Relaxed structures: PbSnO2

Sheets with different numbers of (001) layers were taken from layered PbSnO2, stacked as in the bulk. Indices refer to the conventional cell of the ordered crystal (P4/nmm). Each sheet stands free in vacuum, and its atoms and in-plane lattice relaxed.

PbSnO2 (P4/nmm), relaxed in PBE+D3(BJ) (Quantum ESPRESSO):
{"group": "P4/nmm", "origin": 2, "cell": {"a": 3.921, "c": 9.838}, "sites": [["O", "4f", 0.25, 0.75, 0.2617], ["Pb", "2c", 0.25, 0.25, 0.1366], ["Sn", "2c", 0.25, 0.25, 0.6237]]}

A sheet of PbSnO2 (P4/nmm), 1 layer, relaxed in PBE+D3(BJ) (Quantum ESPRESSO):
4
Lattice="3.9055 0 0 0 3.9055 0 0 0 15.3636" pbc="T T F"
Pb 0.976 2.929 6.482
O 0.976 0.976 7.734
O 2.929 2.929 7.734
Sn 2.929 0.976 8.884

A sheet of PbSnO2 (P4/nmm), 2 layers, relaxed in PBE+D3(BJ) (Quantum ESPRESSO):
8
Lattice="3.9065 0 0 0 3.9065 0 0 0 20.1558" pbc="T T F"
Pb 0.977 2.93 6.461
O 0.977 0.977 7.705
O 2.93 2.93 7.705
Sn 2.93 0.977 8.845
Sn 0.977 2.93 11.311
O 0.977 0.977 12.451
O 2.93 2.93 12.451
Pb 2.93 0.977 13.695

A sheet of PbSnO2 (P4/nmm), 4 layers, relaxed in PBE+D3(BJ) (Quantum ESPRESSO):
16
Lattice="3.9148 0 0 0 3.9148 0 0 0 29.9916" pbc="T T F"
Pb 0.979 2.936 6.42
O 0.979 0.979 7.661
O 2.936 2.936 7.661
Sn 2.936 0.979 8.798
Sn 0.979 2.936 11.259
O 0.979 0.979 12.391
O 2.936 2.936 12.391
Pb 2.936 0.979 13.627
Pb 0.979 2.936 16.365
O 0.979 0.979 17.601
O 2.936 2.936 17.601
Sn 2.936 0.979 18.733
Sn 0.979 2.936 21.194
O 0.979 0.979 22.33
O 2.936 2.936 22.33
Pb 2.936 0.979 23.572
